Relaxed structures: Al5N4As

In Al5N4As, one Al atom in 15 (next to 4 N) was replaced by Si, In or Sn. All runs used one cell of 30 atoms, in which the atoms and the lattice relaxed.

Al5N4As (Cm), relaxed in SOGGA (VASP):
{"group": "Cm", "cell": {"a": 5.522, "b": 16.914, "c": 3.136, "beta": 124.6}, "sites": [["Al", "2a", 0.3417, 0, 0.8415], ["Al", "4b", 0.0215, 0.2983, 0.0216], ["Al", "4b", 0.0299, 0.123, 0.0299], ["As", "2a", 0.2644, 0.5, 0.7643], ["N", "4b", 0.2582, 0.1146, 0.7582], ["N", "4b", 0.2624, 0.2922, 0.7624]]}

Si substituting for Al (next to 4 N) in Al5N4As (Cm), 1 in 15, relaxed in r2SCAN (our DFT code):
30
Lattice="-3.1276 -0.0016 -4.5134 6.2567 -0.0003 -4.5145 1.5626 -8.5403 2.2545" pbc="T T T"
As 3.189 -0.017 -8.253
Al 1.815 -0.001 -6.113
Al 4.539 -0.003 -6.039
N 1.576 -5.002 -5.704
N 4.672 -4.994 -5.697
N 1.582 -1.974 -5.658
N 4.661 -2.02 -5.665
Al 0.023 -2.059 -4.654
Al 0.031 -5.061 -4.623
Al 3.118 -5.106 -4.588
Al 3.118 -2.018 -4.59
N 6.251 -3.545 -3.454
N 3.143 -6.571 -3.404
N -0.014 -6.492 -3.442
N 6.244 -6.532 -3.447
N 0.094 -3.516 -3.381
N 3.043 -3.539 -3.371
As -0.095 -0.002 -3.422
Al 1.563 -6.482 -2.422
Al 4.705 -6.51 -2.361
Al -1.587 -6.4 -2.432
Al -1.587 -3.452 -2.33
Si 1.576 -3.496 -2.338
Al 4.705 -3.449 -2.315
N 1.568 -4.948 -1.257
N 1.581 -2.16 -1.215
As 4.726 -8.536 -1.006
Al -0.011 -2.147 -0.188
Al -0.028 -5.083 -0.099
Al 3.047 -8.476 0.738

Si substituting for Al (next to 4 N) in Al5N4As (Cm), 1 in 15, relaxed in PBEsol (our DFT code):
30
Lattice="-3.1118 -0.0005 -4.5246 6.2301 0.0017 -4.5292 1.5538 -8.539 2.2628" pbc="T T T"
As 3.164 -0.009 -8.071
Al 1.625 0 -6.074
Al 4.636 -0.003 -6.013
N 1.561 -4.99 -5.731
N 4.66 -4.985 -5.712
N 1.567 -1.974 -5.701
N 4.656 -1.995 -5.68
Al 0.02 -2.067 -4.667
Al 0.023 -5.067 -4.633
Al 3.101 -5.102 -4.619
Al 3.099 -2.059 -4.63
N 6.23 -6.55 -3.457
N -0.016 -6.506 -3.456
N 6.234 -3.544 -3.467
As -0.045 -0.004 -3.459
N 3.119 -6.566 -3.441
N 0.092 -3.522 -3.395
N 3.025 -3.542 -3.393
Al 1.551 -6.473 -2.427
Al 4.677 -6.464 -2.399
Al -1.565 -6.43 -2.405
Si 1.563 -3.489 -2.348
Al -1.565 -3.448 -2.334
Al 4.681 -3.446 -2.344
N 1.561 -4.937 -1.263
As 4.667 -8.529 -1.154
N 1.571 -2.138 -1.232
Al 0.004 -2.107 -0.156
Al -0.013 -5.083 -0.097
Al 3.086 -8.499 0.761

Si substituting for Al (next to 4 N) in Al5N4As (Cm), 1 in 15, relaxed in SOGGA (VASP):
30
Lattice="-3.1021 0.0001 -4.518 6.2118 0.0022 -4.5233 1.5491 -8.5301 2.2606" pbc="T T T"
As 3.154 -0.007 -8.024
Al 1.588 0 -6.041
Al 4.645 -0.002 -5.978
N 1.555 -4.98 -5.727
N 4.65 -4.976 -5.705
N 1.56 -1.972 -5.701
N 4.646 -1.99 -5.674
Al 0.019 -2.069 -4.661
Al 0.022 -5.064 -4.629
Al 3.092 -5.095 -4.618
Al 3.089 -2.064 -4.631
N -0.016 -6.504 -3.455
N 6.216 -6.545 -3.453
N 6.219 -3.542 -3.464
As -0.04 -0.002 -3.456
N 3.107 -6.557 -3.445
N 0.091 -3.522 -3.393
N 3.015 -3.54 -3.393
Al 1.546 -6.461 -2.424
Al -1.557 -6.427 -2.395
Al 4.662 -6.448 -2.402
Si 1.557 -3.483 -2.348
Al -1.557 -3.443 -2.332
Al 4.666 -3.442 -2.348
N 1.557 -4.927 -1.263
As 4.648 -8.519 -1.174
N 1.566 -2.128 -1.236
Al -0.009 -5.078 -0.097
Al 0.006 -2.1 -0.149
Al 3.085 -8.499 0.775

Si substituting for Al (next to 4 N) in Al5N4As (Cm), 1 in 15, relaxed in HSE06 (our DFT code):
30
Lattice="-3.1172 -0.0021 -4.5139 6.2342 -0.0014 -4.5137 1.5579 -8.5533 2.2535" pbc="T T T"
As 3.176 -0.019 -8.281
Al 1.825 -0.002 -6.087
Al 4.509 -0.005 -6.017
N 1.572 -5.007 -5.702
N 4.655 -5.001 -5.699
N 1.578 -1.983 -5.655
N 4.643 -2.032 -5.666
Al 0.021 -2.072 -4.658
Al 0.03 -5.065 -4.626
Al 3.109 -5.115 -4.586
Al 3.109 -2.032 -4.584
N 6.222 -6.536 -3.45
N 6.23 -3.554 -3.456
N 3.134 -6.577 -3.401
N -0.014 -6.496 -3.449
N 0.093 -3.524 -3.382
N 3.034 -3.55 -3.369
As -0.115 -0.003 -3.429
Al 1.556 -6.486 -2.424
Al 4.691 -6.512 -2.356
Al -1.583 -6.4 -2.436
Al -1.582 -3.458 -2.331
Si 1.57 -3.506 -2.34
Al 4.691 -3.455 -2.313
N 1.561 -4.955 -1.26
N 1.577 -2.173 -1.221
As 4.721 -8.551 -0.998
Al -0.009 -2.161 -0.195
Al -0.028 -5.09 -0.101
Al 3.028 -8.478 0.736

In substituting for Al (next to 4 N) in Al5N4As (Cm), 1 in 15, relaxed in r2SCAN (our DFT code):
30
Lattice="-3.24 -0.0091 -4.5943 6.481 -0.0077 -4.595 1.6188 -8.3895 2.2812" pbc="T T T"
As 4.831 -8.382 -5.759
N 1.621 -4.942 -5.788
N 4.874 -4.936 -5.819
N 4.884 -1.891 -5.786
N 1.619 -1.921 -5.746
Al 3.28 -2.034 -4.774
Al -0.015 -5.067 -4.7
Al 3.27 -5.052 -4.719
Al -0.011 -2.01 -4.727
Al 6.481 -8.387 -4.066
Al 3.228 -8.397 -4.022
N -0.163 -3.502 -3.616
N 3.411 -3.496 -3.608
N 3.236 -6.5 -3.452
N 6.476 -3.482 -3.499
As 0.025 -0.025 -3.454
As 3.244 -0.03 -3.479
N 0.013 -6.506 -3.441
N 6.468 -6.513 -3.445
Al -1.62 -6.368 -2.44
Al 1.623 -6.408 -2.421
Al 4.854 -6.376 -2.426
Al -1.647 -3.382 -2.412
Al 4.894 -3.392 -2.394
In 1.618 -3.329 -2.431
N 1.602 -5.07 -1.117
N 1.597 -1.72 -1.028
Al -0.016 -5.037 -0.081
Al -0.03 -1.997 -0.091
Al 3.249 -8.33 0.548

In substituting for Al (next to 4 N) in Al5N4As (Cm), 1 in 15, relaxed in PBEsol (our DFT code):
30
Lattice="-3.2002 -0.0092 -4.6142 6.4012 -0.0074 -4.6148 1.5985 -8.4429 2.2913" pbc="T T T"
N 4.813 -4.962 -5.851
As 4.761 -8.436 -5.803
N 1.601 -4.968 -5.82
N 1.598 -1.948 -5.788
N 4.824 -1.918 -5.828
Al 3.236 -2.062 -4.802
Al -0.008 -5.095 -4.723
Al 3.227 -5.078 -4.746
Al -0.003 -2.039 -4.75
Al 3.189 -8.449 -3.962
Al 6.394 -8.44 -4.011
N -0.155 -3.53 -3.634
N 3.365 -3.521 -3.63
N 0.014 -6.534 -3.465
N 3.197 -6.524 -3.482
N 6.386 -6.538 -3.475
N 6.396 -3.51 -3.522
As 0.029 -0.025 -3.48
As 3.206 -0.028 -3.511
Al -1.603 -6.393 -2.458
Al 1.606 -6.433 -2.435
Al 4.793 -6.399 -2.443
Al -1.626 -3.409 -2.426
In 1.6 -3.359 -2.433
Al 4.832 -3.418 -2.409
N 1.584 -5.099 -1.127
N 1.578 -1.748 -1.042
Al -0.02 -5.063 -0.087
Al -0.035 -2.028 -0.097
Al 3.211 -8.382 0.622

In substituting for Al (next to 4 N) in Al5N4As (Cm), 1 in 15, relaxed in SOGGA (VASP):
30
Lattice="-3.1655 -0.0099 -4.6239 6.3325 -0.0075 -4.625 1.5807 -8.4617 2.2952" pbc="T T T"
N 4.759 -4.97 -5.873
N 4.772 -1.934 -5.858
As 4.691 -8.456 -5.829
N 1.583 -4.977 -5.841
N 1.579 -1.968 -5.813
Al 3.19 -5.086 -4.761
Al 0.001 -2.055 -4.761
Al 3.2 -2.078 -4.823
Al -0.004 -5.105 -4.736
Al 6.315 -8.459 -3.968
Al 3.157 -8.468 -3.896
N -0.151 -3.544 -3.648
N 3.328 -3.531 -3.647
N 0.014 -6.539 -3.48
N 3.162 -6.523 -3.501
N 6.314 -6.54 -3.498
N 6.326 -3.522 -3.539
As 0.041 -0.025 -3.488
As 3.183 -0.027 -3.533
Al -1.589 -6.397 -2.472
Al 4.74 -6.399 -2.456
Al 1.591 -6.438 -2.443
Al -1.61 -3.422 -2.437
In 1.585 -3.368 -2.436
Al 4.779 -3.429 -2.419
N 1.567 -5.107 -1.136
N 1.561 -1.764 -1.049
Al -0.023 -5.069 -0.093
Al -0.039 -2.044 -0.103
Al 3.193 -8.401 0.681

In substituting for Al (next to 4 N) in Al5N4As (Cm), 1 in 15, relaxed in HSE06 (our DFT code):
30
Lattice="-3.253 -0.0091 -4.5714 6.5066 -0.0079 -4.5718 1.6254 -8.3729 2.2696" pbc="T T T"
N 1.628 -4.929 -5.756
N 4.893 -4.922 -5.787
N 4.903 -1.884 -5.754
As 4.855 -8.364 -5.724
N 1.626 -1.913 -5.714
Al -0.017 -5.059 -4.68
Al 3.283 -5.046 -4.697
Al -0.014 -2.008 -4.705
Al 3.295 -2.032 -4.748
Al 6.511 -8.371 -4.053
Al 3.243 -8.381 -4.013
N -0.16 -3.498 -3.594
N 3.419 -3.493 -3.584
N 6.502 -3.478 -3.479
As 3.256 -0.031 -3.454
N 0.013 -6.496 -3.423
N 3.248 -6.493 -3.432
N 6.495 -6.504 -3.425
As 0.023 -0.026 -3.435
Al -1.626 -6.353 -2.428
Al 1.628 -6.394 -2.409
Al 4.873 -6.364 -2.412
Al -1.654 -3.372 -2.402
Al 4.913 -3.382 -2.384
In 1.623 -3.32 -2.425
N 1.608 -5.051 -1.114
N 1.603 -1.721 -1.024
Al -0.016 -5.03 -0.083
Al -0.03 -1.992 -0.09
Al 3.258 -8.315 0.539

Sn substituting for Al (next to 4 N) in Al5N4As (Cm), 1 in 15, relaxed in r2SCAN (our DFT code):
30
Lattice="-3.174 -0.008 -4.6213 6.3468 0.0012 -4.6205 1.5789 -8.4981 2.3015" pbc="T T T"
N 4.764 -4.994 -5.859
As 4.677 -8.488 -5.776
N 1.571 -5 -5.849
N 1.564 -2.01 -5.824
N 4.78 -1.987 -5.832
Al 3.179 -2.088 -4.865
Al 3.175 -5.11 -4.768
Al 0.015 -5.125 -4.712
Al 0.026 -1.944 -4.724
Al 2.989 -8.492 -3.947
Al 6.261 -8.487 -3.906
As 3.185 -0.017 -3.757
N -0.098 -3.519 -3.615
N 3.268 -3.522 -3.619
N 0.016 -6.532 -3.452
N 3.154 -6.499 -3.509
N 6.338 -6.52 -3.487
N 6.337 -3.519 -3.536
As 0.055 -0.008 -3.284
Al -1.591 -6.453 -2.457
Al 4.736 -6.4 -2.499
Al 1.605 -6.563 -2.419
Al -1.622 -3.449 -2.419
Sn 1.585 -3.407 -2.403
Al 4.784 -3.444 -2.41
N 1.586 -5.097 -1.159
N 1.576 -1.85 -1.058
Al -0.028 -5.085 -0.082
Al -0.048 -2.029 -0.088
Al 3.428 -8.432 0.667

Sn substituting for Al (next to 4 N) in Al5N4As (Cm), 1 in 15, relaxed in PBEsol (our DFT code):
30
Lattice="-3.1777 -0.0065 -4.608 6.3547 -0.0044 -4.6075 1.5871 -8.5117 2.2933" pbc="T T T"
As 4.752 -8.504 -5.823
N 1.587 -5.006 -5.827
N 4.772 -4.999 -5.845
N 1.584 -1.989 -5.799
N 4.782 -1.972 -5.821
Al 3.194 -5.124 -4.751
Al 3.199 -2.043 -4.807
Al 0.016 -5.132 -4.722
Al 0.02 -2.006 -4.743
Al 3.174 -8.511 -3.915
Al 6.318 -8.505 -3.903
N -0.109 -3.536 -3.613
N 3.291 -3.535 -3.612
N 6.343 -6.551 -3.483
N 0.012 -6.537 -3.469
N 3.177 -6.541 -3.492
N 6.349 -3.537 -3.527
As 3.178 -0.018 -3.516
As 0.012 -0.013 -3.43
Al -1.595 -6.447 -2.461
Al 1.602 -6.524 -2.446
Al 4.759 -6.459 -2.45
Al 4.804 -3.453 -2.396
Al -1.629 -3.445 -2.408
Sn 1.591 -3.414 -2.418
N 1.581 -5.107 -1.164
N 1.57 -1.853 -1.079
Al -0.035 -5.096 -0.083
Al -0.051 -2.046 -0.096
Al 3.212 -8.446 0.71

Sn substituting for Al (next to 4 N) in Al5N4As (Cm), 1 in 15, relaxed in SOGGA (VASP):
30
Lattice="-3.1597 -0.0086 -4.61 6.3177 -0.0004 -4.6089 1.5726 -8.5184 2.2942" pbc="T T T"
N 4.742 -5.001 -5.852
As 4.678 -8.509 -5.785
N 1.565 -5.005 -5.84
N 1.558 -2.005 -5.822
N 4.757 -1.987 -5.834
Al 3.163 -5.126 -4.764
Al 3.167 -2.091 -4.846
Al 0.017 -5.139 -4.713
Al 0.026 -1.982 -4.716
Al 3.031 -8.515 -3.888
Al 6.254 -8.509 -3.85
As 3.166 -0.02 -3.677
N -0.102 -3.541 -3.614
N 3.257 -3.542 -3.618
N 0.017 -6.545 -3.46
N 3.142 -6.529 -3.511
N 6.306 -6.54 -3.492
N 6.309 -3.536 -3.534
As 0.043 -0.009 -3.325
Al -1.586 -6.458 -2.461
Al 4.716 -6.42 -2.485
Al 1.597 -6.547 -2.418
Al -1.618 -3.458 -2.417
Al 4.765 -3.454 -2.41
Sn 1.579 -3.412 -2.406
N 1.577 -5.102 -1.162
N 1.567 -1.855 -1.068
Al -0.034 -5.094 -0.089
Al -0.052 -2.044 -0.093
Al 3.347 -8.454 0.726

Sn substituting for Al (next to 4 N) in Al5N4As (Cm), 1 in 15, relaxed in HSE06 (our DFT code):
30
Lattice="-3.1617 -0.0084 -4.6184 6.3217 0.0012 -4.6172 1.5724 -8.5074 2.2996" pbc="T T T"
N 4.744 -4.996 -5.858
As 4.647 -8.497 -5.774
N 1.564 -5.004 -5.848
N 1.556 -2.023 -5.825
N 4.761 -1.996 -5.835
Al 3.165 -2.102 -4.868
Al 3.161 -5.115 -4.768
Al 0.016 -5.131 -4.708
Al 0.027 -1.954 -4.717
Al 2.967 -8.501 -3.92
Al 6.236 -8.497 -3.885
As 3.172 -0.019 -3.78
N -0.091 -3.526 -3.609
N 3.249 -3.527 -3.615
N 3.139 -6.497 -3.51
N 6.314 -6.522 -3.491
N 6.312 -3.525 -3.537
N 0.016 -6.535 -3.449
As 0.064 -0.006 -3.277
Al -1.586 -6.454 -2.458
Al 4.716 -6.398 -2.503
Al 1.6 -6.56 -2.412
Al -1.615 -3.455 -2.421
Sn 1.581 -3.411 -2.401
Al 4.764 -3.449 -2.412
N 1.582 -5.091 -1.163
N 1.57 -1.866 -1.06
Al -0.028 -5.089 -0.086
Al -0.05 -2.037 -0.089
Al 3.425 -8.443 0.692
